Relaxed structures: TiAl

In TiAl, one Ti atom in 16 was replaced by Ba, Gd or Er. All runs used one cell of 32 atoms, in which the atoms and the lattice relaxed.

TiAl (P4/mmm), relaxed in PBEsol:
{"group": "P4/mmm", "cell": {"a": 2.796, "c": 4.037}, "sites": [["Al", "1d", 0.5, 0.5, 0.5], ["Ti", "1a", 0, 0, 0]]}

Ba substituting for Ti in TiAl (P4/mmm), 1 in 16, relaxed in PBEsol:
{"group": "I4/mmm", "cell": {"a": 11.383, "c": 8.111}, "sites": [["Al", "16k", 0.1242, 0.3758, 0.25], ["Al", "16m", 0.1332, 0.1332, 0.2616], ["Ba", "2a", 0, 0, 0], ["Ti", "2b", 0, 0, 0.5], ["Ti", "4c", 0, 0.5, 0], ["Ti", "8h", 0.247, 0.247, 0], ["Ti", "8i", 0, 0.2573, 0], ["Ti", "8j", 0, 0.2519, 0.5]]}

Ba substituting for Ti in TiAl (P4/mmm), 1 in 16, relaxed in r2SCAN:
{"group": "I4/mmm", "cell": {"a": 11.446, "c": 8.18}, "sites": [["Al", "16k", 0.1242, 0.3758, 0.25], ["Al", "16m", 0.1339, 0.1339, 0.2618], ["Ba", "2a", 0, 0, 0], ["Ti", "2b", 0, 0, 0.5], ["Ti", "4c", 0, 0.5, 0], ["Ti", "8h", 0.247, 0.247, 0], ["Ti", "8i", 0, 0.2576, 0], ["Ti", "8j", 0, 0.2514, 0.5]]}

Ba substituting for Ti in TiAl (P4/mmm), 1 in 16, relaxed in HSE06:
{"group": "I4/mmm", "cell": {"a": 11.43, "c": 8.191}, "sites": [["Al", "16k", 0.1244, 0.3756, 0.25], ["Al", "16m", 0.1339, 0.1339, 0.2614], ["Ba", "2a", 0, 0, 0], ["Ti", "2b", 0, 0, 0.5], ["Ti", "4c", 0, 0.5, 0], ["Ti", "8h", 0.2471, 0.2471, 0], ["Ti", "8i", 0, 0.2595, 0], ["Ti", "8j", 0, 0.2506, 0.5]]}

Gd substituting for Ti in TiAl (P4/mmm), 1 in 16, spin-polarized, relaxed in PBEsol:
{"group": "I4/mmm", "cell": {"a": 11.294, "c": 8.112}, "sites": [["Al", "16k", 0.1246, 0.3754, 0.25], ["Al", "16m", 0.1295, 0.1295, 0.2571], ["Gd", "2a", 0, 0, 0], ["Ti", "2b", 0, 0, 0.5], ["Ti", "4c", 0, 0.5, 0], ["Ti", "8h", 0.248, 0.248, 0], ["Ti", "8i", 0, 0.2566, 0], ["Ti", "8j", 0, 0.2522, 0.5]]}

Gd substituting for Ti in TiAl (P4/mmm), 1 in 16, spin-polarized, relaxed in r2SCAN (doubtful):
{"group": "I4/mmm", "cell": {"a": 11.352, "c": 8.236}, "sites": [["Al", "16k", 0.1246, 0.3754, 0.25], ["Al", "16m", 0.1302, 0.1302, 0.2574], ["Gd", "2a", 0, 0, 0], ["Ti", "2b", 0, 0, 0.5], ["Ti", "4c", 0, 0.5, 0], ["Ti", "8h", 0.2485, 0.2485, 0], ["Ti", "8i", 0, 0.2568, 0], ["Ti", "8j", 0, 0.2533, 0.5]]}

Gd substituting for Ti in TiAl (P4/mmm), 1 in 16, spin-polarized, relaxed in HSE06:
{"group": "I4/mmm", "cell": {"a": 11.34, "c": 8.278}, "sites": [["Al", "16k", 0.1245, 0.3755, 0.25], ["Al", "16m", 0.1297, 0.1297, 0.2566], ["Gd", "2a", 0, 0, 0], ["Ti", "2b", 0, 0, 0.5], ["Ti", "4c", 0, 0.5, 0], ["Ti", "8h", 0.2482, 0.2482, 0], ["Ti", "8i", 0, 0.2574, 0], ["Ti", "8j", 0, 0.2524, 0.5]]}
